TiV6Ga (Amm2)

TiV6Ga was derived from TiNb6Ga (Amm2) by replacing Nb by V.

How was it computed?
r2SCAN: meta-GGA DFT (our DFT code), gave the structure
PBEsol: plane-wave DFT (our DFT code), relaxed for itself

Computing times, on virtual CPUs of a shared AMD EPYC server
Method | k-points | One run
r2SCAN (our DFT code) | 11×6×6 | 79 s on 1 CPU
PBEsol (our DFT code) | 11×6×6 | 52 s on 1 CPU
rMS-RPBEl (VASP) | 11×6×6 | not given
r2SCAN+SOC (our DFT code) | 11×6×6 | 2 min on 2 CPUs
HSE06 (our DFT code) | 9×5×5 | 76 s on 4 CPUs
HSE03+SOC (our DFT code) | 9×5×5 | 4.8 min on 12 CPUs
One run is the wall time to compute the 8-atom cell from scratch, at fixed geometry with those k-points, plus any analysis of its bands, orbitals and charges, which differs between methods.

The resistivity is only the part that phonons cause in a perfect, ordered crystal, by the Boltzmann equation with harmonic phonons and no thermal expansion. In tests, half of 74 compounds measured 1.1 to 2 times r2SCAN's value, or 1.2 to 2.1 times PBEsol's, in part from their defects. A quarter measured more, carbides often several times as much, and a few about a third less than was computed. With a mean free path under about 3 nm a real metal's resistivity begins to saturate. That is left out, and may be why PBEsol puts titanium's and vanadium's about 25% high. Vanadium's is 60% high in r2SCAN, which makes its coupling too strong. The mean over directions is the inverse of the mean conductivity, and is near a polycrystal's value.

What does the calculation predict?
Property | r2SCAN | PBEsol
Formation energy (eV/atom) | −0.104 | −0.095
Volume per atom (Å³) | 13.84 | 13.51
Resistivity from phonons at 300 K (mean over directions), in μΩ cm | n/a | 63.7
Bulk modulus (GPa) | n/a | 175

It has no band gap in r2SCAN, and the states at the Fermi level are mainly V d. It has none in HSE06 or HSE03+SOC either.

What is known of its stability?
At 0 K, r2SCAN finds no imaginary vibration in a supercell of 128 atoms.

Where are the atoms?
data_TiV6Ga
_symmetry_space_group_name_H-M 'Amm2'
_symmetry_Int_Tables_number 38
_cell_length_a 3.067
_cell_length_b 8.392
_cell_length_c 8.604
_cell_angle_alpha 90
_cell_angle_beta 90
_cell_angle_gamma 90
loop_
_atom_site_label
_atom_site_fract_x
_atom_site_fract_y
_atom_site_fract_z
Ti1 0 0 0.9971
Ga1 0.5 0 0.2587
V1 0 0 0.508
V2 0.5 0 0.7513
V3 0 0.2619 0.2498
V4 0.5 0.2385 0.4987